Relaxed structures: W6MoN7

One point defect at a time was put into W6MoN7: N vacancy (site 4 of 7); N vacancy (site 5 of 7); W vacancy (site 3 of 6). The perfect cell has 42 atoms. Its lattice was held, and the atoms relaxed.

W6MoN7 (Cm), relaxed in PBE:
{"group": "Cm", "cell": {"a": 7.628, "b": 2.867, "c": 13.209, "beta": 90.55}, "sites": [["Mo", "2a", 0.1414, 0, 0.9288], ["N", "2a", 0.0729, 0.5, 0.3809], ["N", "2a", 0.1416, 0, 0.0972], ["N", "2a", 0.2188, 0.5, 0.8058], ["N", "2a", 0.2844, 0, 0.5244], ["N", "2a", 0.3588, 0.5, 0.2374], ["N", "2a", 0.4241, 0, 0.9534], ["N", "2a", 0.4997, 0.5, 0.6674], ["W", "2a", 0.0725, 0.5, 0.2142], ["W", "2a", 0.2145, 0.5, 0.6432], ["W", "2a", 0.2867, 0, 0.3572], ["W", "2a", 0.3572, 0.5, 0.0698], ["W", "2a", 0.4281, 0, 0.7868], ["W", "2a", 0.4995, 0.5, 0.5001]]}

A neutral N vacancy (site 4 of 7) in W6MoN7 (Cm), 42-atom cell, relaxed in PBE:
41
Lattice="3.814 -4.3012 0.0025 -3.814 -4.3012 -0.0025 0.1358 0 -13.2083" pbc="T T T"
N 0.7 -7.168 -12.592
N 0.704 -4.301 -12.595
N 0.7 -1.435 -12.592
Mo -0.968 -5.737 -12.265
Mo 2.861 -4.301 -12.269
Mo -0.968 -2.865 -12.265
N 2.222 -5.728 -10.627
N -1.608 -4.301 -10.603
N 2.222 -2.874 -10.627
W 0.619 -7.168 -10.38
W 0.641 -4.301 -10.378
W 0.619 -1.435 -10.38
N 0.077 -5.742 -8.782
N 3.835 -4.301 -8.763
N 0.077 -2.861 -8.782
W 2.23 -5.709 -8.458
W -1.567 -4.301 -8.478
W 2.23 -2.893 -8.458
N -2.134 -5.743 -6.926
N -2.134 -2.86 -6.926
W 0.082 -5.733 -6.621
W 3.854 -4.301 -6.603
W 0.082 -2.87 -6.621
N -0.427 -4.301 -5.098
N -0.495 -7.182 -5.025
N -0.495 -1.42 -5.025
W 1.703 -4.301 -4.761
W -2.119 -5.744 -4.732
W -2.119 -2.859 -4.732
N 1.135 -5.739 -3.158
N -2.634 -4.301 -3.186
N 1.135 -2.863 -3.158
W -0.491 -7.165 -2.831
W -0.49 -4.301 -2.845
W -0.491 -1.437 -2.831
N -1.043 -5.733 -1.298
N 2.792 -4.301 -1.308
N -1.043 -2.869 -1.298
W 1.115 -5.737 -0.922
W -2.693 -4.301 -0.934
W 1.115 -2.866 -0.922

A neutral N vacancy (site 5 of 7) in W6MoN7 (Cm), 42-atom cell, relaxed in PBE:
41
Lattice="3.814 -4.3012 0.0025 -3.814 -4.3012 -0.0025 0.1358 0 -13.2083" pbc="T T T"
N 0.716 -7.162 -12.612
N 0.783 -4.301 -12.618
N 0.716 -1.44 -12.612
Mo 2.931 -4.301 -12.335
Mo -0.968 -5.738 -12.239
Mo -0.968 -2.865 -12.239
N 2.222 -5.751 -10.606
N -1.581 -4.301 -10.649
N 2.222 -2.852 -10.606
W 0.605 -7.171 -10.37
W 0.672 -4.301 -10.422
W 0.605 -1.431 -10.37
N 0.05 -5.728 -8.795
N 3.853 -4.301 -8.769
N 0.05 -2.874 -8.795
W 2.215 -5.738 -8.467
W -1.549 -4.301 -8.493
W 2.215 -2.864 -8.467
N -2.118 -5.745 -6.896
N 1.641 -4.301 -6.876
N -2.118 -2.857 -6.896
W 0.029 -5.708 -6.571
W 3.875 -4.301 -6.6
W 0.029 -2.895 -6.571
N -0.52 -7.164 -5.041
N -0.52 -1.439 -5.041
W -2.113 -5.732 -4.734
W 1.659 -4.301 -4.721
W -2.113 -2.871 -4.734
N -2.62 -4.301 -3.209
N 1.135 -5.722 -3.141
N 1.135 -2.88 -3.141
W -0.479 -4.301 -2.884
W -0.495 -7.157 -2.841
W -0.495 -1.445 -2.841
N -1.038 -5.734 -1.304
N 2.828 -4.301 -1.336
N -1.038 -2.868 -1.304
W -2.654 -4.301 -0.964
W 1.128 -5.738 -0.915
W 1.128 -2.864 -0.915

A neutral W vacancy (site 3 of 6) in W6MoN7 (Cm), 42-atom cell, relaxed in PBE:
41
Lattice="3.814 -4.3012 0.0025 -3.814 -4.3012 -0.0025 0.1358 0 -13.2083" pbc="T T T"
N 0.746 -4.301 -12.679
N 0.663 -7.168 -12.558
N 0.663 -1.434 -12.558
Mo -0.947 -5.728 -12.283
Mo -0.947 -2.874 -12.283
Mo 2.828 -4.301 -12.232
N 2.189 -5.719 -10.585
N -1.594 -4.301 -10.602
N 2.189 -2.883 -10.585
W 0.629 -7.167 -10.372
W 0.629 -1.435 -10.372
W 0.579 -4.301 -10.313
N 0.028 -5.736 -8.753
N -3.715 -4.301 -8.832
N 0.028 -2.866 -8.753
W 2.277 -5.714 -8.441
W -1.654 -4.301 -8.412
W 2.277 -2.889 -8.441
N -2.047 -5.757 -6.941
N 1.674 -4.301 -6.885
N -2.047 -2.846 -6.941
W 0.068 -5.742 -6.609
W 0.068 -2.86 -6.609
N -0.502 -7.164 -5.019
N -0.484 -4.301 -5.04
N -0.502 -1.439 -5.019
W 1.775 -4.301 -4.794
W -2.122 -5.727 -4.747
W -2.122 -2.875 -4.747
N 1.131 -5.73 -3.168
N -2.619 -4.301 -3.224
N 1.131 -2.872 -3.168
W -0.51 -7.141 -2.878
W -0.477 -4.301 -2.86
W -0.51 -1.461 -2.878
N 2.833 -4.301 -1.378
N -1.056 -5.743 -1.301
N -1.056 -2.86 -1.301
W 1.118 -5.749 -0.949
W -2.694 -4.301 -0.918
W 1.118 -2.853 -0.949
